Computed properties of Fe5S4 (I4/m)

This crystal was modelled from V5S4 (I4/m) by replacing V by Fe.

Structure relaxed by PBEsol in the program VASP. Also run on that structure: r2SCAN (VASP) and MS1 (VASP). Relaxed separately: the machine-learned potential MACE-MPA-0.

Computing times, on virtual CPUs of a shared Intel Xeon server
Method | k-points | One run
PBEsol (VASP) | 11×11×11 | not given
r2SCAN (VASP) | 11×11×11 | not given
MS1 (VASP) | 11×11×11 | not given
MACE-MPA-0 | n/a | under 1 s on 1 CPU
PBEsol+DMFT (w2dynamics) | 12×12×12 | 15 min on 8 CPUs
One run is the wall time to compute the 9-atom cell from scratch, at fixed geometry with those k-points, plus any analysis of its bands, orbitals and charges, which differs between methods. DMFT's k-points and times are for primitive cells, which can have fewer atoms, and one run covers its bands and all the iterations of its loop.

The formation energy's elemental references include the S8 molecule. MS1 is a meta-GGA “made simple”, with one fitted parameter. The density of states is a broadened average over interpolated bands, and can be 20% or more from the value at the Fermi level itself. The spins were started parallel, and another order may lie lower.

Property | Method and value
Formation energy (eV/atom) | PBEsol gives −0.455, MACE-MPA-0 gives −0.284
Spin moment per atom (μB) | PBEsol gives 0.50, r2SCAN gives 0.86, MS1 gives 0.36
Volume per atom (Å³) | PBEsol gives 12.07, MACE-MPA-0 gives 13.00
Bulk modulus (GPa) | MACE-MPA-0 gives 78
Density of states within 0.4 eV of E_F (states/eV per atom) | PBEsol gives 0.90, r2SCAN gives 0.77, MS1 gives 0.50

It has no band gap in PBEsol, and the states at the Fermi level are mainly Fe d. Dynamical mean-field theory (PBEsol+DMFT in w2dynamics; U = 6.6 eV and J = 0.82 eV on Fe d; a static U of 3 eV on S p) describes the paramagnet at 600 K. Such results depend on U and J, and some true Mott insulators stay metals. The paramagnet is a metal whose quasiparticles are damped, so its mass enhancement is rough. It has a mass enhancement of 2.0 and unscreened d moments of up to 0.7 μB.

At 0 K, MACE-MPA-0 finds no imaginary vibration in a supercell of 18 atoms.

The crystal is tetragonal (I4/m). Its primitive cell in POSCAR format:
Fe5S4
1.0
0 0 -3.3367
4.0338 -4.0338 -1.6683
-4.0338 -4.0338 1.6683
S Fe
4 5
Direct
0.7335 0.2147 0.6818
0.2665 0.7853 0.3182
0.9482 0.3182 0.2147
0.0518 0.6818 0.7853
0 0 0
0.6195 0.0909 0.33
0.3805 0.9091 0.67
0.7104 0.67 0.0909
0.2896 0.33 0.9091